KNa2TlBrCl3 (Pm)

This crystal was built from KNa2TlCl4 (P2/m) by replacing 25% of the Cl by Br in an ordered pattern.

How was it computed?
Structure relaxed by HSE06 in our DFT code. Relaxed separately: r2SCAN (our DFT code) and the machine-learned potential PET-OMat-S+D3(BJ).

Computing times, on virtual CPUs of a shared AMD EPYC server
Method | k-points | One run
HSE06 (our DFT code) | 4×6×3 | 2 min on 2 CPUs
r2SCAN (our DFT code) | 4×6×3 | 66 s on 1 CPU
SCAN (VASP) | 4×6×3 | not given
TASK (VASP) | 4×6×3 | not given
HSE03 (our DFT code) | 2×4×2 | 60 s on 1 CPU
HSE06+BSE (VASP) | 4×6×3 | not given
PET-OMat-S+D3(BJ) | n/a | under 1 s on 1 CPU
One run is the wall time to compute the 8-atom cell from scratch, at fixed geometry with those k-points, plus any analysis of its bands, orbitals and charges, which differs between methods. Semilocal runs correct the energies, forces and stresses of HSE03 (our DFT code) for a coarse k-mesh, and a single run's time leaves them out. The time of a method with +BSE in its name includes its semilocal bands and screening, but not the run whose gap it borrows.

Spin-orbit coupling is left out of the properties listed below, though the crystal holds Tl. The formation energy's elemental references include the Br2 molecule.

Where are the atoms?
The crystal is monoclinic (Pm). Its primitive cell in POSCAR format:
KNa2TlBrCl3
1.0
7.436 0 0.0081
0 4.2972 0
-2.4692 0 7.204
Na Br Cl K Tl
2 1 3 1 1
Direct
0.989 0.5 0.4921
0.5077 0 0.4955
0.2393 0 0.719
0.7678 0 0.2891
0.2546 0.5 0.2748
0.7438 0.5 0.7194
0.9933 0 0.0041
0.5045 0.5 0.006

K has 1 Br at 3.26 and 5 Cl at 3.14 to 3.19 Å; Tl has 2 Br at 3.24 and 4 Cl at 3.18 to 3.23 Å.

What does the calculation predict?
Property | HSE06 | r2SCAN | PET-OMat-S+D3(BJ)
Band gap (eV) | 4.50 | 3.92 | n/a
Formation energy (eV/atom) | −1.698 | −1.836 | −1.824
Volume per atom (Å³) | 28.79 | 27.98 | 27.55
Bulk modulus (GPa) | n/a | n/a | 22
Harmonic-mean electron mass (m_e) | n/a | 0.746 | n/a
Harmonic-mean hole mass (m_e) | n/a | 1.31 | n/a

In HSE06 the gap is indirect. Excitons were added by the Bethe-Salpeter equation (HSE06+BSE, in VASP), on PBEsol bands moved rigidly to the gap of HSE06. In tests, such excitons' binding energies lay up to 35% above those of published calculations. The ions are held still. In a polar crystal their screening weakens the real binding, at times severalfold if it is well under 1 eV. The equation's k-mesh and limited bands can put its refractive index 5% off, or 10% near the absorption edge. HSE06's gap is often 1 to 3 eV too narrow in a wide-gap crystal, and about 1 eV in a thin film, which puts the excitons too low by as much, and an index up to 15% too high. In HSE06+BSE, the lowest direct exciton's binding energy is 0.78 eV, the lowest bright exciton's energy is 3.88 eV and the mean refractive index at 589 nm is 2.02. The binding energy counts from the smallest direct gap, and that exciton is bright.

What is known of its stability?
At 0 K, HSE06 finds no imaginary vibration at the zone centre. Its HSE06 energy of mixing from KNa2TlCl4 and KNa2TlBr4 in the P2/m structure is +3 meV/atom.